InBi3Te4 (I4/mmm)

The starting structure is a calculated one from the Alexandria database (agm003557469).

Method
We optimised the atoms and lattice with plane-wave r2SCAN in our DFT code, keeping the symmetry. For comparison we relaxed it with PBEsol (our DFT code) and the machine-learned potential SevenNet-l3i5.

Computing times, on virtual CPUs of a shared AMD EPYC server
Method | k-points | One run
r2SCAN (our DFT code) | 8×8×8 | 1.9 min on 1 CPU
r2SCAN (VASP) | 8×8×8 | not given
PBEsol (our DFT code) | 8×8×8 | 77 s on 1 CPU
r2SCAN+D4 (our DFT code) | 8×8×8 | 51 s on 1 CPU
HSE06 (our DFT code) | 8×8×8 | 86 s on 16 CPUs
HSE03 (our DFT code) | 8×8×8 | 80 s on 16 CPUs
SevenNet-l3i5 | n/a | under 1 s on 1 CPU
One run is the wall time to compute the 8-atom cell from scratch, at fixed geometry with those k-points, plus any analysis of its bands, orbitals and charges, which differs between methods.

The density of states is a broadened average over interpolated bands, and can be 20% or more from the value at the Fermi level itself.

Structure
The crystal is tetragonal (I4/mmm). Its primitive cell in POSCAR format:
InBi3Te4
1.0
-3.236 -6.3778 3.236
3.236 -6.3778 -3.236
3.236 6.3778 3.236
In Te Bi
1 4 3
Direct
0.25 0.5 0.75
0.25 0 0.25
0.75 0.5 0.25
0.9972 0.2472 0.75
0.5028 0.7528 0.75
0.75 0 0.75
0.5 0.25 0.25
0 0.75 0.25

Stability
At 0 K, SevenNet-l3i5 finds a vibration that is very soft or unstable.

Properties
Property | r2SCAN | PBEsol | SevenNet-l3i5
Formation energy (eV/atom) | −0.164 | −0.150 | −0.155
Volume per atom (Å³) | 33.39 | 32.24 | 34.18
Bulk modulus (GPa) | n/a | 50 | 41
Density of states at E_F (states/eV per atom) | 0.50 | 0.52 | n/a
Highest phonon at Γ (cm⁻¹) | n/a | 102 | 90

It has no band gap in r2SCAN, and the states at the Fermi level are mainly Bi p. It has none in HSE06 or HSE03 either.